Relaxed structures: InGaAlN3

Biaxial strain was applied to InGaAlN3 in the (100) plane. Positive strain is tensile. Indices refer to the conventional cell of the ordered crystal (Cc). The atoms and the rest of the lattice relaxed, so that the only stress is the imposed one.

InGaAlN3 (Cc), -1.2% biaxial strain in the (100) plane, relaxed in PBEsol (Quantum ESPRESSO):
{"group": "Cc", "cell": {"a": 9.916, "b": 5.59, "c": 5.209, "beta": 90.1}, "sites": [["Al", "4a", 0.3298, 0.3373, 0.9918], ["Ga", "4a", 0.1714, 0.166, 0.4914], ["In", "4a", 0.4992, 0.178, 0.4867], ["N", "4a", 0.1834, 0.1589, 0.8642], ["N", "4a", 0.3198, 0.3524, 0.3533], ["N", "4a", 0.4966, 0.1975, 0.9006]]}

InGaAlN3 (Cc), +1.2% biaxial strain in the (100) plane, relaxed in PBEsol (Quantum ESPRESSO):
{"group": "Cc", "cell": {"a": 9.743, "b": 5.726, "c": 5.336, "beta": 90.09}, "sites": [["Al", "4a", 0.1703, 0.1616, 0.5071], ["Ga", "4a", 0.3286, 0.3355, 0.0072], ["In", "4a", 0.0009, 0.3253, 0.0095], ["N", "4a", 0.0034, 0.3067, 0.602], ["N", "4a", 0.1802, 0.1442, 0.1485], ["N", "4a", 0.3165, 0.3445, 0.6377]]}

InGaAlN3 (Cc), +2.4% biaxial strain in the (100) plane, relaxed in PBEsol (Quantum ESPRESSO):
{"group": "Cc", "cell": {"a": 9.673, "b": 5.793, "c": 5.399, "beta": 90.09}, "sites": [["Al", "4a", 0.1704, 0.1612, 0.5068], ["Ga", "4a", 0.3286, 0.3361, 0.0068], ["In", "4a", 0.0009, 0.3266, 0.0079], ["N", "4a", 0.0035, 0.3084, 0.603], ["N", "4a", 0.1801, 0.1429, 0.1492], ["N", "4a", 0.3165, 0.3457, 0.6383]]}

InGaAlN3 (Cc), +2.4% biaxial strain in the (100) plane, other dimensions held, relaxed in PBEsol (Quantum ESPRESSO):
{"group": "Cc", "cell": {"a": 9.824, "b": 5.793, "c": 5.399, "beta": 90.09}, "sites": [["Al", "4a", 0.1703, 0.1615, 0.5071], ["Ga", "4a", 0.3287, 0.3357, 0.0073], ["In", "4a", 0.0009, 0.3257, 0.0091], ["N", "4a", 0.0035, 0.3068, 0.6025], ["N", "4a", 0.18, 0.1442, 0.1484], ["N", "4a", 0.3166, 0.3444, 0.6376]]}
